Relaxed structures from a DFT study of Sn on Hf's site in HfS2 (P-3m1)

They can include metastable forms and reference structures, such as a clean host or a free molecule. Learned potentials proposed many of the starting structures, and made any amorphous part.

A periodic cell (Hf17S36Sn), relaxed in r2SCAN+rVV10:
54
Lattice="10.8913 0 0 5.4457 9.4321 0 0 0 11.7602" pbc="T T T"
Sn 0.005 0.004 0.003
Hf 7.26 0 0.012
Hf 5.451 3.14 0.032
Hf 9.082 3.148 0.002
Hf 3.634 6.283 0.015
S 3.627 2.091 1.432
S 7.269 2.098 1.445
S 5.451 5.24 1.443
S 9.083 5.243 1.427
S 12.701 5.232 1.424
S 7.277 8.372 1.447
S 10.887 8.385 1.426
S 10.896 2.112 1.452
S 14.517 8.38 1.46
S 1.816 1.049 4.448
S 5.447 1.049 4.447
S 9.077 1.048 4.447
S 3.63 4.192 4.446
S 7.263 4.191 4.447
S 10.893 4.192 4.447
S 5.447 7.338 4.447
S 9.077 7.336 4.449
S 12.709 7.336 4.446
Hf 0 0 5.88
Hf 3.63 0.002 5.881
Hf 7.264 0 5.88
Hf 1.816 3.142 5.881
Hf 5.446 3.145 5.88
Hf 9.078 3.141 5.88
Hf 3.633 6.289 5.88
Hf 7.258 6.288 5.88
Hf 10.893 6.288 5.881
S 3.632 2.097 7.316
S 7.26 2.096 7.314
S 10.892 2.096 7.313
S 5.445 5.239 7.316
S 9.076 5.239 7.312
S 12.71 5.239 7.314
S 7.261 8.384 7.312
S 10.893 8.385 7.313
S 14.522 8.383 7.313
S 1.829 1.052 10.298
S 5.457 1.051 10.333
S 9.07 1.058 10.312
S 3.643 4.197 10.334
S 7.263 4.186 10.332
S 10.896 4.195 10.315
S 5.45 7.326 10.313
S 9.076 7.338 10.315
S 12.718 7.345 10.327
Hf 3.64 0.002 11.746
Hf 1.824 3.146 11.742
Hf 10.899 6.292 11.73
Hf 7.27 6.283 11.756

A periodic cell (Hf17S36Sn, charge +2), relaxed in r2SCAN+rVV10:
54
Lattice="10.8913 0 0 5.4457 9.4321 0 0 0 11.7602" pbc="T T T"
Hf 8.94 3.117 0.02
Hf 10.921 6.248 0.022
Hf 5.492 3.178 0.127
Hf 14.578 6.388 0.147
Hf 9.072 9.362 0.102
Hf 7.367 6.349 0.223
S 10.389 0.804 1.399
S 3.537 2.139 1.431
S 12.79 5.202 1.433
S 10.966 8.344 1.45
S 7.217 2.055 1.479
S 9.177 5.115 1.499
S 5.463 5.295 1.539
S 7.452 8.334 1.546
S 14.437 8.685 1.534
S 1.815 1.075 4.446
S 5.447 1.067 4.438
S 3.627 4.222 4.437
S 7.272 4.22 4.446
S 10.896 4.205 4.45
S 5.45 7.362 4.449
S 9.075 1.083 4.454
S 9.085 7.355 4.46
S 12.711 7.357 4.454
Hf 3.634 0.027 5.881
Hf 7.256 0.025 5.89
Hf 10.893 0.025 5.875
Hf 5.446 3.174 5.857
Hf 9.076 3.174 5.895
Hf 12.719 3.169 5.883
Hf 7.267 6.312 5.888
Hf 10.894 6.303 5.893
Hf 14.528 6.307 5.886
S 3.644 2.126 7.312
S 7.245 2.13 7.305
S 10.901 2.118 7.322
S 5.452 5.257 7.319
S 9.078 5.26 7.334
S 12.713 5.26 7.33
S 7.26 8.411 7.321
S 10.896 8.408 7.324
S 14.526 8.404 7.32
S 8.839 1.159 10.061
S 2.047 1.131 10.165
S 3.789 4.378 10.305
S 5.523 7.223 10.317
S 5.381 1.136 10.354
S 7.267 4.201 10.412
S 9.114 7.283 10.384
S 12.762 7.31 10.372
S 10.9 4.011 10.464
Sn 10.877 0.138 10.827
Hf 7.108 0.016 11.65
Hf 2.105 3.299 11.557

A periodic cell (Hf17S36Sn, charge -2), relaxed in r2SCAN+rVV10:
54
Lattice="10.8913 0 0 5.4457 9.4321 0 0 0 11.7602" pbc="T T T"
Hf 3.649 0.001 0.017
Hf 1.821 3.143 0.019
Hf 9.073 3.111 0.013
Hf 7.243 6.306 0.005
Hf 10.876 6.275 0.038
Hf 14.488 6.272 0.002
Hf 12.661 9.414 0.004
Sn 16.324 9.424 0.033
S 5.424 5.228 1.442
S 9.044 5.222 1.437
S 14.415 8.33 1.441
S 3.653 2.104 1.466
S 7.233 2.083 1.452
S 10.896 2.208 1.473
S 12.683 5.244 1.462
S 7.36 8.34 1.463
S 10.883 8.347 1.467
S 1.812 1.05 4.447
S 9.079 1.049 4.449
S 5.447 1.052 4.448
S 10.89 4.189 4.449
S 5.446 7.343 4.447
S 9.073 7.338 4.447
S 12.712 7.34 4.446
S 3.63 4.193 4.451
S 7.263 4.191 4.451
Hf 0.001 -0.001 5.885
Hf 3.63 0.001 5.879
Hf 7.263 0 5.881
Hf 1.814 3.14 5.885
Hf 5.445 3.143 5.884
Hf 9.076 3.139 5.887
Hf 3.633 6.288 5.881
Hf 7.259 6.287 5.881
Hf 10.893 6.287 5.871
S 3.63 2.09 7.317
S 7.259 2.091 7.317
S 10.892 2.09 7.322
S 5.445 5.238 7.317
S 9.076 5.237 7.312
S 12.706 5.236 7.311
S 7.262 8.38 7.316
S 10.89 8.38 7.31
S 14.522 8.379 7.318
S 5.428 1.064 10.314
S 8.962 1.068 10.332
S 3.627 4.169 10.322
S 7.267 4.192 10.344
S 10.886 4.188 10.336
S 5.414 7.218 10.321
S 9.079 7.331 10.329
S 12.655 7.31 10.315
S 1.886 1.079 10.354
Hf 5.438 3.138 11.745

A periodic cell (Hf17S36Sn, charge -1, atomic moments summing to 0.7 μB), relaxed in r2SCAN+rVV10:
54
Lattice="10.8913 0 0 5.4457 9.4321 0 0 0 11.7602" pbc="T T T"
Sn 0.004 0 0.001
Hf 3.653 0.006 0
Hf 1.833 3.147 0
Hf 9.088 3.125 0.001
Hf 10.892 6.288 0.004
Hf 14.515 6.285 -0.001
Hf 12.694 9.428 -0.001
S 3.654 2.104 1.448
S 7.258 2.095 1.443
S 5.447 5.238 1.436
S 9.068 5.233 1.425
S 12.701 5.247 1.439
S 7.329 8.366 1.45
S 10.897 8.37 1.442
S 14.473 8.359 1.437
S 10.908 2.166 1.454
S 1.815 1.048 4.447
S 5.448 1.048 4.449
S 9.078 1.048 4.446
S 3.63 4.193 4.449
S 7.263 4.192 4.449
S 5.448 7.339 4.446
S 12.709 7.337 4.448
S 10.893 4.192 4.45
S 9.077 7.337 4.45
Hf 0.001 0.001 5.88
Hf 3.629 0.002 5.88
Hf 7.265 0 5.88
Hf 1.815 3.141 5.881
Hf 5.447 3.144 5.88
Hf 9.078 3.141 5.881
Hf 3.635 6.291 5.879
Hf 7.259 6.289 5.88
Hf 10.894 6.289 5.881
S 3.632 2.096 7.313
S 7.261 2.096 7.312
S 10.892 2.094 7.314
S 5.446 5.239 7.312
S 9.076 5.239 7.311
S 12.71 5.239 7.311
S 7.261 8.384 7.312
S 10.893 8.386 7.311
S 14.524 8.384 7.313
S 1.871 1.074 10.322
S 5.448 1.062 10.317
S 9.017 1.067 10.31
S 3.644 4.186 10.32
S 7.278 4.199 10.336
S 10.899 4.195 10.322
S 5.439 7.267 10.306
S 9.088 7.34 10.316
S 12.69 7.329 10.313
Hf 5.454 3.144 11.756
Hf 7.26 6.309 11.758

A periodic cell (Hf35S72Sn), relaxed in r2SCAN+rVV10:
108
Lattice="10.8913 -6.2881 -5.8801 0 12.5762 -5.8801 10.8913 6.2881 5.8801" pbc="T T T"
S 10.893 -2.092 -7.316
S 9.077 1.051 -7.314
S 12.711 1.051 -7.315
S 7.265 4.192 -7.312
S 10.894 4.193 -7.311
S 14.524 4.193 -7.312
S 5.45 7.332 -7.314
S 9.08 7.335 -7.311
S 12.709 7.336 -7.31
S 16.338 7.333 -7.313
S 3.637 10.476 -7.315
S 7.268 10.48 -7.315
S 10.895 10.478 -7.312
S 14.521 10.479 -7.313
S 18.151 10.477 -7.311
Hf 9.071 -3.132 -5.882
Hf 7.261 0.004 -5.88
Hf 10.894 0.003 -5.888
Hf 5.449 3.144 -5.881
Hf 9.08 3.146 -5.879
Hf 12.708 3.146 -5.88
Hf 3.636 6.284 -5.881
Hf 7.266 6.288 -5.88
Hf 10.894 6.288 -5.878
Hf 14.522 6.288 -5.878
Hf 1.826 9.419 -5.88
Hf 5.452 9.43 -5.888
Hf 9.08 9.43 -5.879
Hf 12.708 9.43 -5.878
Hf 16.336 9.43 -5.885
Hf 19.962 9.419 -5.876
Hf 18.14 12.576 -5.878
S 12.711 -1.042 -4.45
S 10.895 -4.169 -4.434
S 9.079 -1.041 -4.448
S 7.263 2.097 -4.447
S 10.894 2.095 -4.448
S 14.525 2.096 -4.448
S 5.45 5.239 -4.447
S 9.079 5.24 -4.445
S 12.709 5.239 -4.445
S 16.339 5.238 -4.447
S 3.639 8.38 -4.448
S 7.264 8.384 -4.448
S 10.893 8.384 -4.444
S 14.524 8.383 -4.446
S 18.148 8.379 -4.445
S 1.839 11.517 -4.433
S 5.455 11.525 -4.449
S 9.08 11.528 -4.448
S 12.707 11.528 -4.446
S 16.332 11.525 -4.445
S 19.951 11.518 -4.43
S 1.837 1.058 -1.45
S 9.081 1.048 -1.435
S 12.709 1.048 -1.434
S 5.456 1.051 -1.436
S 16.333 1.05 -1.432
S 19.95 1.058 -1.447
S 3.64 4.197 -1.437
S 7.264 4.192 -1.435
S 10.895 4.192 -1.437
S 14.525 4.192 -1.433
S 18.149 4.196 -1.434
S 5.45 7.337 -1.435
S 9.079 7.336 -1.437
S 12.71 7.336 -1.436
S 16.339 7.337 -1.434
S 7.263 10.479 -1.434
S 10.894 10.48 -1.433
S 14.525 10.478 -1.434
S 9.078 13.618 -1.432
S 12.71 13.617 -1.433
S 10.893 16.746 -1.447
Sn 0.003 0 0.001
Hf 3.648 0 -0.004
Hf 7.268 0 -0.002
Hf 10.894 0 -0.001
Hf 14.52 0 0.001
Hf 5.452 3.146 0.003
Hf 9.081 3.146 -0.003
Hf 12.708 3.146 -0.002
Hf 16.337 3.145 0.006
Hf 1.827 3.157 -0.006
Hf 3.636 6.292 -0.002
Hf 7.267 6.288 -0.003
Hf 10.894 6.288 -0.003
Hf 14.522 6.288 -0.002
Hf 5.449 9.432 -0.001
Hf 9.081 9.43 -0.002
Hf 12.708 9.43 -0.002
Hf 7.261 12.572 0.001
Hf 10.894 12.572 0.006
S 3.637 2.099 1.429
S 7.267 2.096 1.431
S 10.894 2.097 1.431
S 14.521 2.096 1.434
S 18.152 2.099 1.433
S 5.45 5.243 1.431
S 9.08 5.24 1.428
S 12.708 5.241 1.429
S 16.338 5.243 1.433
S 7.265 8.383 1.431
S 10.894 8.383 1.429
S 14.524 8.383 1.431
S 9.077 11.524 1.433
S 12.712 11.524 1.433
S 10.895 14.667 1.434

A periodic cell (Hf35S72Sn, charge -2), relaxed in r2SCAN+rVV10:
108
Lattice="10.8913 -6.2881 -5.8801 0 12.5762 -5.8801 10.8913 6.2881 5.8801" pbc="T T T"
Sn 10.883 6.284 -11.748
S 10.883 -2.067 -7.323
S 9.064 1.054 -7.314
S 12.701 1.054 -7.313
S 7.25 4.187 -7.315
S 10.882 4.189 -7.319
S 14.515 4.187 -7.315
S 5.446 7.326 -7.312
S 9.07 7.33 -7.318
S 12.696 7.33 -7.318
S 16.32 7.325 -7.311
S 3.65 10.46 -7.321
S 7.264 10.473 -7.31
S 10.883 10.477 -7.313
S 14.503 10.474 -7.311
S 18.116 10.46 -7.322
Hf 12.703 -3.139 -5.876
Hf 10.883 -0.007 -5.87
Hf 14.509 -0.014 -5.876
Hf 9.065 3.138 -5.882
Hf 12.699 3.138 -5.882
Hf 16.328 3.14 -5.875
Hf 7.251 6.282 -5.881
Hf 10.883 6.282 -5.89
Hf 14.515 6.282 -5.881
Hf 18.149 6.294 -5.875
Hf 5.434 9.431 -5.868
Hf 9.068 9.428 -5.88
Hf 12.698 9.428 -5.88
Hf 16.332 9.431 -5.868
Hf 19.954 9.419 -5.875
Hf 3.627 12.572 -5.876
Hf 7.243 12.572 -5.876
Hf 10.883 12.572 -5.875
Hf 14.522 12.572 -5.876
Hf 18.138 12.572 -5.876
S 10.884 -4.029 -4.433
S 9.057 -1 -4.435
S 12.709 -1 -4.435
S 7.253 2.106 -4.446
S 10.883 2.112 -4.445
S 14.512 2.106 -4.445
S 5.451 5.23 -4.445
S 9.073 5.238 -4.449
S 12.692 5.238 -4.449
S 16.315 5.23 -4.444
S 3.661 8.346 -4.433
S 18.105 8.345 -4.433
S 7.268 8.37 -4.444
S 10.883 8.372 -4.448
S 14.498 8.37 -4.444
S 1.95 11.439 -4.432
S 19.816 11.438 -4.432
S 5.487 11.511 -4.436
S 9.079 11.516 -4.445
S 12.686 11.516 -4.445
S 16.279 11.51 -4.436
S 1.946 1.128 -1.435
S 5.486 1.058 -1.436
S 9.08 1.053 -1.425
S 12.686 1.053 -1.425
S 16.28 1.057 -1.435
S 19.82 1.127 -1.435
S 3.661 4.223 -1.438
S 7.268 4.198 -1.427
S 10.882 4.196 -1.423
S 14.498 4.198 -1.427
S 18.106 4.222 -1.438
S 5.451 7.339 -1.426
S 9.073 7.33 -1.422
S 12.692 7.33 -1.422
S 16.315 7.339 -1.427
S 7.253 10.462 -1.425
S 10.883 10.457 -1.426
S 14.512 10.463 -1.426
S 9.057 13.568 -1.436
S 12.709 13.57 -1.436
S 10.882 16.602 -1.434
Hf 5.434 3.138 -0.003
Hf 9.068 3.14 0.01
Hf 12.698 3.141 0.009
Hf 16.333 3.137 -0.003
Hf 19.955 3.148 0.004
Hf 7.251 6.286 0.011
Hf 10.883 6.286 0.019
Hf 14.515 6.286 0.01
Hf 18.149 6.274 0.003
Hf 9.066 9.43 0.011
Hf 12.7 9.43 0.011
Hf 16.328 9.428 0.004
Hf 10.883 12.576 -0.001
Hf 14.509 12.583 0.005
Hf 12.702 15.709 0.005
S 7.263 2.095 1.44
S 10.883 2.091 1.442
S 14.503 2.096 1.439
S 5.446 5.242 1.44
S 9.07 5.238 1.447
S 12.696 5.239 1.447
S 16.32 5.243 1.44
S 7.251 8.382 1.444
S 10.883 8.38 1.448
S 14.515 8.381 1.444
S 9.065 11.515 1.442
S 12.702 11.515 1.442
S 3.65 2.109 1.45
S 18.116 2.108 1.45
S 10.883 14.635 1.452

A periodic cell (Hf35S72Sn, charge -1, atomic moments summing to 0.7 μB), relaxed in r2SCAN+rVV10:
108
Lattice="10.8913 -6.2881 -5.8801 0 12.5762 -5.8801 10.8913 6.2881 5.8801" pbc="T T T"
S 10.893 -2.076 -7.322
S 9.076 1.053 -7.317
S 12.712 1.052 -7.317
S 7.263 4.192 -7.316
S 10.894 4.191 -7.314
S 14.524 4.192 -7.315
S 5.451 7.333 -7.316
S 9.078 7.337 -7.314
S 12.708 7.336 -7.313
S 16.335 7.333 -7.315
S 3.649 10.471 -7.321
S 7.268 10.48 -7.316
S 10.894 10.48 -7.314
S 14.518 10.479 -7.315
S 18.139 10.472 -7.32
Hf 9.073 -3.134 -5.881
Hf 7.265 -0.002 -5.881
Hf 10.894 0 -5.88
Hf 5.448 3.144 -5.88
Hf 9.077 3.142 -5.882
Hf 12.71 3.141 -5.882
Hf 3.632 6.291 -5.88
Hf 7.261 6.287 -5.881
Hf 10.893 6.287 -5.884
Hf 14.526 6.287 -5.881
Hf 1.823 9.423 -5.88
Hf 5.448 9.433 -5.878
Hf 9.077 9.434 -5.881
Hf 12.71 9.433 -5.88
Hf 16.34 9.433 -5.878
S 10.893 -4.106 -4.437
S 9.073 -1.018 -4.444
S 12.715 -1.019 -4.444
S 7.262 2.104 -4.447
S 10.894 2.105 -4.447
S 14.525 2.103 -4.447
S 5.455 5.236 -4.446
S 9.079 5.24 -4.449
S 12.707 5.24 -4.449
S 16.333 5.236 -4.446
S 3.656 8.365 -4.442
S 7.271 8.38 -4.446
S 10.893 8.382 -4.448
S 14.517 8.38 -4.446
S 18.133 8.366 -4.442
S 1.891 11.485 -4.437
S 5.476 11.52 -4.443
S 9.085 11.527 -4.447
S 12.703 11.526 -4.447
S 16.313 11.52 -4.442
S 19.896 11.485 -4.437
S 12.703 1.05 -1.433
S 1.891 1.091 -1.443
S 5.475 1.056 -1.438
S 9.085 1.051 -1.433
S 16.312 1.057 -1.438
S 19.896 1.092 -1.443
S 3.654 4.211 -1.439
S 7.271 4.197 -1.434
S 10.895 4.194 -1.432
S 14.517 4.197 -1.434
S 18.132 4.212 -1.438
S 5.455 7.341 -1.434
S 9.081 7.337 -1.432
S 12.709 7.337 -1.432
S 16.333 7.341 -1.434
S 7.262 10.474 -1.433
S 10.894 10.471 -1.434
S 14.525 10.473 -1.434
S 9.073 13.595 -1.437
S 12.715 13.595 -1.437
S 10.894 16.683 -1.443
Sn 0.002 0 0
Hf 3.643 0 0
Hf 7.26 0.001 0
Hf 10.894 0 0
Hf 14.528 0 0
Hf 18.144 0.001 0
Hf 5.448 3.144 -0.002
Hf 9.078 3.143 0
Hf 12.711 3.143 0
Hf 16.34 3.143 -0.002
Hf 1.822 3.154 -0.001
Hf 3.632 6.285 -0.001
Hf 7.262 6.29 0.001
Hf 10.895 6.29 0.004
Hf 14.527 6.289 0.001
Hf 5.448 9.432 0
Hf 9.077 9.435 0.002
Hf 12.711 9.435 0.001
Hf 7.264 12.58 0.001
Hf 10.894 12.576 -0.001
Hf 9.074 15.711 0.001
S 3.648 2.105 1.439
S 7.269 2.098 1.435
S 10.894 2.097 1.434
S 14.519 2.097 1.435
S 18.138 2.106 1.441
S 5.452 5.244 1.435
S 9.079 5.241 1.433
S 12.709 5.24 1.433
S 16.336 5.244 1.435
S 7.263 8.385 1.435
S 10.894 8.386 1.434
S 14.525 8.385 1.435
S 9.076 11.524 1.437
S 12.711 11.524 1.437
S 10.894 14.653 1.442

A periodic cell (Hf17S36Sn), relaxed in HSE06:
54
Lattice="10.8913 0 0 5.4457 9.4321 0 0 0 11.7602" pbc="T T T"
Sn 0.003 0.001 0.001
Hf 7.254 -0.001 0.01
Hf 5.448 3.143 0.02
Hf 9.078 3.152 0
Hf 3.628 6.278 0.012
Hf 7.27 6.279 -0.001
S 3.628 2.093 1.433
S 7.265 2.099 1.442
S 10.895 2.108 1.445
S 5.451 5.238 1.444
S 9.086 5.244 1.436
S 12.702 5.237 1.438
S 7.273 8.375 1.443
S 10.891 8.38 1.437
S 14.515 8.377 1.455
S 1.818 1.049 4.446
S 5.447 1.05 4.444
S 9.076 1.049 4.445
S 3.632 4.192 4.443
S 7.262 4.192 4.443
S 10.893 4.192 4.443
S 5.448 7.336 4.445
S 9.078 7.336 4.444
S 12.708 7.336 4.442
Hf 0.001 0 5.88
Hf 3.632 0 5.881
Hf 7.262 -0.001 5.88
Hf 1.816 3.144 5.881
Hf 5.447 3.145 5.88
Hf 9.078 3.144 5.88
Hf 3.632 6.289 5.879
Hf 7.261 6.288 5.88
Hf 10.893 6.288 5.88
S 3.632 2.096 7.318
S 7.262 2.096 7.317
S 10.892 2.097 7.315
S 5.446 5.24 7.318
S 9.078 5.241 7.316
S 12.708 5.241 7.317
S 7.263 8.383 7.315
S 10.893 8.383 7.317
S 14.522 8.383 7.315
S 1.83 1.055 10.307
S 5.456 1.054 10.323
S 9.072 1.057 10.315
S 3.643 4.196 10.322
S 7.26 4.187 10.324
S 10.895 4.196 10.316
S 5.451 7.326 10.317
S 9.08 7.334 10.318
S 12.716 7.341 10.326
Hf 3.648 0.001 11.75
Hf 1.827 3.155 11.747
Hf 10.899 6.29 11.741

A periodic cell (Hf17S36Sn, charge -1, net moment 1 μB), relaxed in HSE06:
54
Lattice="10.8913 0 0 5.4457 9.4321 0 0 0 11.7602" pbc="T T T"
Sn 0.004 0.001 0
Hf 3.664 0.007 0.001
Hf 9.085 3.129 0.001
Hf 1.835 3.15 0.002
Hf 10.893 6.286 0.013
S 3.658 2.108 1.445
S 7.254 2.096 1.437
S 10.908 2.162 1.441
S 5.446 5.235 1.432
S 9.069 5.234 1.429
S 12.702 5.247 1.445
S 7.329 8.37 1.433
S 14.474 8.364 1.421
S 10.897 8.363 1.454
S 9.079 1.048 4.449
S 5.448 7.339 4.449
S 12.709 7.337 4.45
S 1.816 1.048 4.45
S 5.447 1.048 4.452
S 3.631 4.193 4.452
S 7.264 4.192 4.452
S 10.893 4.191 4.452
S 9.077 7.337 4.452
Hf 0.001 0 5.88
Hf 3.629 0.001 5.881
Hf 7.265 0 5.879
Hf 1.815 3.141 5.881
Hf 5.447 3.144 5.88
Hf 9.079 3.141 5.88
Hf 3.634 6.291 5.879
Hf 7.26 6.29 5.88
Hf 10.893 6.288 5.88
S 3.632 2.096 7.311
S 7.262 2.096 7.31
S 10.892 2.095 7.311
S 5.446 5.24 7.31
S 9.076 5.239 7.308
S 12.71 5.239 7.308
S 7.261 8.384 7.31
S 10.893 8.386 7.308
S 14.524 8.384 7.31
S 1.871 1.069 10.339
S 5.448 1.069 10.305
S 9.017 1.063 10.327
S 3.643 4.185 10.315
S 7.276 4.198 10.332
S 10.899 4.198 10.327
S 5.438 7.271 10.32
S 9.091 7.338 10.323
S 12.687 7.325 10.315
Hf 5.453 3.146 11.747
Hf 7.261 6.304 11.758
Hf 14.511 6.282 11.758
Hf 12.682 9.426 11.758

A periodic cell (Hf17S36Sn, charge -2), relaxed in HSE06:
54
Lattice="10.8913 0 0 5.4457 9.4321 0 0 0 11.7602" pbc="T T T"
Hf 3.659 0.006 0.018
Hf 1.827 3.145 0.021
Hf 9.077 3.104 0.012
Hf 7.241 6.313 0.004
Hf 10.871 6.271 0.048
Hf 12.652 9.411 0.001
Sn 16.326 9.425 0.025
S 7.23 2.086 1.45
S 5.426 5.227 1.438
S 9.035 5.217 1.436
S 14.403 8.325 1.422
S 3.668 2.114 1.467
S 10.903 2.224 1.464
S 12.682 5.248 1.468
S 7.379 8.342 1.452
S 10.884 8.339 1.476
S 9.068 7.337 4.45
S 12.717 7.34 4.449
S 1.81 1.047 4.453
S 9.079 1.047 4.457
S 5.446 1.051 4.457
S 3.63 4.188 4.46
S 7.261 4.186 4.462
S 10.889 4.179 4.452
S 5.445 7.339 4.455
Hf 3.628 0 5.88
Hf 7.262 0 5.885
Hf 1.812 3.138 5.887
Hf 5.443 3.143 5.893
Hf 9.076 3.139 5.89
Hf 3.633 6.287 5.884
Hf 7.259 6.286 5.883
Hf 10.893 6.287 5.864
Hf 5.445 9.431 5.887
S 3.626 2.09 7.317
S 7.26 2.093 7.318
S 10.891 2.092 7.32
S 5.446 5.244 7.318
S 9.079 5.242 7.306
S 12.702 5.24 7.305
S 7.26 8.382 7.312
S 10.889 8.377 7.304
S 14.522 8.382 7.316
S 5.428 1.074 10.302
S 8.943 1.068 10.336
S 3.63 4.165 10.312
S 7.278 4.197 10.342
S 10.887 4.19 10.337
S 5.408 7.201 10.325
S 9.085 7.331 10.328
S 12.644 7.303 10.311
S 1.902 1.086 10.364
Hf 5.444 3.144 11.732
Hf 14.482 6.27 11.756

A periodic cell (Hf17S36Sn, charge +2), relaxed in HSE06:
54
Lattice="10.8913 0 0 5.4457 9.4321 0 0 0 11.7602" pbc="T T T"
Hf 8.942 3.107 0.034
Hf 10.922 6.244 0.022
Hf 5.498 3.178 0.127
Hf 9.073 9.364 0.109
Hf 7.373 6.349 0.23
Hf 14.581 6.395 0.154
S 10.375 0.811 1.36
S 3.541 2.143 1.429
S 12.79 5.2 1.43
S 7.213 2.042 1.481
S 9.184 5.111 1.5
S 5.46 5.294 1.539
S 7.447 8.342 1.546
S 10.966 8.337 1.451
S 14.426 8.701 1.53
S 1.818 1.078 4.446
S 5.448 1.068 4.441
S 3.628 4.221 4.438
S 7.271 4.22 4.446
S 10.897 4.207 4.45
S 9.078 1.084 4.452
S 5.45 7.354 4.455
S 9.082 7.355 4.464
S 12.712 7.356 4.456
Hf 3.635 0.029 5.881
Hf 7.259 0.026 5.886
Hf 10.897 0.024 5.869
Hf 5.446 3.174 5.859
Hf 9.078 3.177 5.893
Hf 12.718 3.171 5.882
Hf 7.267 6.307 5.893
Hf 10.894 6.301 5.894
Hf 14.527 6.304 5.89
S 3.642 2.128 7.312
S 7.249 2.129 7.302
S 10.899 2.116 7.318
S 5.45 5.255 7.321
S 9.08 5.26 7.334
S 12.712 5.259 7.329
S 7.262 8.411 7.319
S 10.897 8.408 7.316
S 14.529 8.407 7.316
S 8.835 1.158 10.055
S 2.037 1.126 10.171
S 3.803 4.39 10.307
S 5.524 7.225 10.324
S 5.37 1.144 10.35
S 7.272 4.202 10.421
S 9.109 7.288 10.392
S 12.768 7.303 10.376
S 10.901 3.999 10.476
Sn 10.865 0.133 10.814
Hf 7.097 0.014 11.64
Hf 2.119 3.304 11.554

A periodic cell (Hf17S36Sn), relaxed in DD-RSH-CAM:
54
Lattice="10.8913 0 0 5.4457 9.4321 0 0 0 11.7602" pbc="T T T"
Sn 0.006 0.002 0.001
Hf 5.451 3.143 0.024
Hf 9.078 3.146 0
Hf 3.634 6.286 0.012
Hf 12.704 9.431 0.009
S 3.63 2.095 1.433
S 7.268 2.096 1.443
S 10.892 2.099 1.443
S 5.453 5.242 1.442
S 9.085 5.242 1.43
S 12.705 5.235 1.428
S 7.266 8.381 1.441
S 10.889 8.381 1.431
S 14.526 8.385 1.449
S 1.816 1.048 4.446
S 5.447 1.049 4.446
S 9.077 1.048 4.445
S 3.631 4.192 4.446
S 7.262 4.192 4.447
S 10.893 4.191 4.445
S 5.447 7.337 4.445
S 9.077 7.337 4.446
S 12.709 7.337 4.443
Hf 0.001 0 5.88
Hf 3.63 0.002 5.881
Hf 7.264 0 5.879
Hf 1.816 3.142 5.881
Hf 5.446 3.145 5.881
Hf 9.078 3.141 5.88
Hf 3.633 6.29 5.879
Hf 7.259 6.29 5.88
Hf 10.894 6.288 5.88
S 3.632 2.097 7.318
S 7.261 2.096 7.316
S 10.893 2.096 7.315
S 5.446 5.24 7.317
S 9.077 5.239 7.312
S 12.71 5.24 7.314
S 7.262 8.384 7.314
S 10.893 8.384 7.313
S 14.523 8.383 7.314
S 1.821 1.047 10.307
S 5.455 1.053 10.328
S 9.08 1.051 10.321
S 3.639 4.195 10.331
S 7.261 4.19 10.329
S 10.893 4.191 10.318
S 5.453 7.337 10.32
S 9.079 7.338 10.317
S 12.716 7.34 10.328
Hf 3.64 0.004 11.75
Hf 1.822 3.143 11.747
Hf 10.897 6.289 11.737
Hf 7.27 6.287 11.759

A periodic cell (Hf17S36Sn, charge -1, net moment 1 μB), relaxed in DD-RSH-CAM:
54
Lattice="10.8913 0 0 5.4457 9.4321 0 0 0 11.7602" pbc="T T T"
Sn 0.004 0.001 0
Hf 3.667 0.008 0.002
Hf 9.085 3.13 0.001
Hf 1.837 3.153 0.002
Hf 10.893 6.286 0.015
S 3.659 2.108 1.448
S 7.254 2.095 1.44
S 10.908 2.157 1.441
S 5.446 5.235 1.435
S 9.069 5.234 1.433
S 7.324 8.374 1.433
S 14.48 8.366 1.421
S 12.702 5.248 1.451
S 10.897 8.362 1.46
S 1.816 1.048 4.446
S 5.447 1.048 4.448
S 9.078 1.048 4.445
S 3.631 4.192 4.448
S 7.263 4.192 4.448
S 10.893 4.191 4.447
S 5.447 7.338 4.445
S 9.077 7.337 4.447
S 12.709 7.337 4.446
Hf 0.001 0 5.88
Hf 3.63 0.001 5.881
Hf 7.265 0 5.879
Hf 1.816 3.141 5.881
Hf 5.447 3.144 5.881
Hf 9.078 3.141 5.881
Hf 3.634 6.291 5.879
Hf 7.26 6.29 5.88
Hf 10.893 6.288 5.88
S 3.632 2.096 7.315
S 7.262 2.095 7.314
S 10.893 2.095 7.315
S 5.447 5.24 7.314
S 9.077 5.239 7.311
S 12.71 5.24 7.312
S 7.261 8.384 7.314
S 10.893 8.385 7.312
S 14.524 8.384 7.313
S 1.866 1.066 10.339
S 5.448 1.071 10.299
S 9.022 1.059 10.326
S 3.644 4.185 10.309
S 7.277 4.199 10.326
S 10.9 4.197 10.324
S 5.437 7.277 10.319
S 9.091 7.338 10.32
S 12.686 7.325 10.312
Hf 5.453 3.146 11.745
Hf 7.262 6.303 11.759
Hf 14.51 6.28 11.758
Hf 12.679 9.425 11.758
